Relaxed structures: ThN

The outermost plane of Th on both faces of a (001) film of ThN was replaced by Y, La or Hf. The film has 10 atoms in its cell. They relaxed, at the in-plane lattice that an earlier step gave it.

A (001) film of ThN, about 13 Å thick, with Y for the outermost Th, relaxed in PBEsol:
10
Lattice="3.6234 0 0 0 3.6234 0 0 0 23.1582" pbc="T T F"
Y 0 0 6.619
N 1.812 1.812 6.68
N 0 0 8.88
Th 1.812 1.812 9.046
Th 0 0 11.579
N 1.812 1.812 11.579
Th 1.812 1.812 14.112
N 0 0 14.278
Y 0 0 16.539
N 1.812 1.812 16.479

A (001) film of ThN, about 13 Å thick, with La for the outermost Th, relaxed in PBEsol:
10
Lattice="3.6234 0 0 0 3.6234 0 0 0 23.1582" pbc="T T F"
La 0 0 6.419
N 1.812 1.812 6.673
N 0 0 8.89
Th 1.812 1.812 9.029
Th 0 0 11.579
N 1.812 1.812 11.579
Th 1.812 1.812 14.129
N 0 0 14.268
N 1.812 1.812 16.485
La 0 0 16.739

A (001) film of ThN, about 13 Å thick, with Hf for the outermost Th, relaxed in PBEsol:
10
Lattice="3.6234 0 0 0 3.6234 0 0 0 23.1582" pbc="T T F"
N 1.812 1.812 6.687
Hf 0 0 6.843
N 0 0 8.895
Th 1.812 1.812 9.092
Th 0 0 11.579
N 1.812 1.812 11.579
Th 1.812 1.812 14.066
N 0 0 14.264
Hf 0 0 16.315
N 1.812 1.812 16.471
